Relaxed structures: Li2Ba2PAs

In Li2Ba2PAs, every Ba atom was replaced by Ca or Sr. Each began in the structure of Li2Ba2PAs, and the atoms and the lattice relaxed within its symmetry.

Li2Ca2PAs (P-6m2), unstable to distortion according to a learned potential, relaxed in PBEsol (Quantum ESPRESSO):
{"group": "P-6m2", "cell": {"a": 4.283, "c": 7.325}, "sites": [["As", "1f", "2/3", "1/3", 0.5], ["Ca", "2h", "1/3", "2/3", 0.2461], ["Li", "1b", 0, 0, 0.5], ["Li", "1e", "2/3", "1/3", 0], ["P", "1a", 0, 0, 0]]}

Li2Ca2PAs (P-6m2), unstable to distortion according to a learned potential, relaxed in LDA (GPAW):
{"group": "P-6m2", "cell": {"a": 4.243, "c": 7.224}, "sites": [["As", "1f", "2/3", "1/3", 0.5], ["Ca", "2h", "1/3", "2/3", 0.2463], ["Li", "1b", 0, 0, 0.5], ["Li", "1e", "2/3", "1/3", 0], ["P", "1a", 0, 0, 0]]}

Li2Sr2PAs (P-6m2), relaxed in r2SCAN (VASP):
{"group": "P-6m2", "cell": {"a": 4.426, "c": 8.127}, "sites": [["As", "1f", "2/3", "1/3", 0.5], ["Li", "1b", 0, 0, 0.5], ["Li", "1e", "2/3", "1/3", 0], ["P", "1a", 0, 0, 0], ["Sr", "2h", "1/3", "2/3", 0.2464]]}

Li2Sr2PAs (P-6m2), relaxed in PBEsol (Quantum ESPRESSO):
{"group": "P-6m2", "cell": {"a": 4.4, "c": 7.971}, "sites": [["As", "1f", "2/3", "1/3", 0.5], ["Li", "1b", 0, 0, 0.5], ["Li", "1e", "2/3", "1/3", 0], ["P", "1a", 0, 0, 0], ["Sr", "2h", "1/3", "2/3", 0.2461]]}

Li2Sr2PAs (P-6m2), relaxed in LDA (GPAW):
{"group": "P-6m2", "cell": {"a": 4.359, "c": 7.883}, "sites": [["As", "1f", "2/3", "1/3", 0.5], ["Li", "1b", 0, 0, 0.5], ["Li", "1e", "2/3", "1/3", 0], ["P", "1a", 0, 0, 0], ["Sr", "2h", "1/3", "2/3", 0.2463]]}

Li2Sr2PAs (P-6m2), held on the lattice of Li2Ba2PAs, relaxed in r2SCAN (VASP):
{"group": "P-6m2", "cell": {"a": 4.566, "c": 8.79}, "sites": [["As", "1f", "2/3", "1/3", 0.5], ["Li", "1b", 0, 0, 0.5], ["Li", "1e", "2/3", "1/3", 0], ["P", "1a", 0, 0, 0], ["Sr", "2h", "1/3", "2/3", 0.2465]]}

Li2Sr2PAs (P-6m2), held on the lattice of Li2Ba2PAs, relaxed in PBEsol (Quantum ESPRESSO):
{"group": "P-6m2", "cell": {"a": 4.535, "c": 8.619}, "sites": [["As", "1f", "2/3", "1/3", 0.5], ["Li", "1b", 0, 0, 0.5], ["Li", "1e", "2/3", "1/3", 0], ["P", "1a", 0, 0, 0], ["Sr", "2h", "1/3", "2/3", 0.2462]]}

Li2Sr2PAs (P-6m2), held on the lattice of Li2Ba2PAs, relaxed in LDA (GPAW):
{"group": "P-6m2", "cell": {"a": 4.497, "c": 8.548}, "sites": [["As", "1f", "2/3", "1/3", 0.5], ["Li", "1b", 0, 0, 0.5], ["Li", "1e", "2/3", "1/3", 0], ["P", "1a", 0, 0, 0], ["Sr", "2h", "1/3", "2/3", 0.2464]]}
